Relaxed structures: GaAlO3

Biaxial strain was applied to GaAlO3 in the (0001) plane. Positive strain is tensile. The atoms and the rest of the lattice relaxed, so that the only stress is the imposed one.

GaAlO3 (R3), +1% biaxial strain in the (0001) plane, relaxed in PBEsol (Quantum ESPRESSO):
{"group": "R3", "cell": {"a": 4.962, "c": 13.747}, "sites": [["Al", "3a", 0, 0, 0.3076], ["Al", "3a", 0, 0, 0.9958], ["Ga", "3a", 0, 0, 0.5039], ["Ga", "3a", 0, 0, 0.7023], ["O", "9b", 0.0104, 0.6556, 0.2583], ["O", "9b", 0.0429, 0.3508, 0.0718]]}

GaAlO3 (R3), +2% biaxial strain in the (0001) plane, relaxed in PBEsol (Quantum ESPRESSO):
{"group": "R3", "cell": {"a": 5.011, "c": 13.675}, "sites": [["Al", "3a", 0, 0, 0.307], ["Al", "3a", 0, 0, 0.9958], ["Ga", "3a", 0, 0, 0.504], ["Ga", "3a", 0, 0, 0.7031], ["O", "9b", 0.0106, 0.6557, 0.2583], ["O", "9b", 0.0426, 0.3517, 0.0717]]}

GaAlO3 (R3), +3% biaxial strain in the (0001) plane, relaxed in PBEsol (Quantum ESPRESSO):
{"group": "R3", "cell": {"a": 5.06, "c": 13.592}, "sites": [["Al", "3a", 0, 0, 0.3064], ["Al", "3a", 0, 0, 0.9957], ["Ga", "3a", 0, 0, 0.5042], ["Ga", "3a", 0, 0, 0.704], ["O", "9b", 0.0107, 0.6558, 0.2583], ["O", "9b", 0.0423, 0.3526, 0.0715]]}

GaAlO3 (R3), +3% biaxial strain in the (0001) plane, other dimensions held, relaxed in PBEsol (Quantum ESPRESSO):
{"group": "R3", "cell": {"a": 5.06, "c": 13.828}, "sites": [["Al", "3a", 0, 0, 0.3079], ["Al", "3a", 0, 0, 0.9959], ["Ga", "3a", 0, 0, 0.5039], ["Ga", "3a", 0, 0, 0.7015], ["O", "9b", 0.0104, 0.6893, 0.5926], ["O", "9b", 0.0427, 0.3533, 0.071]]}
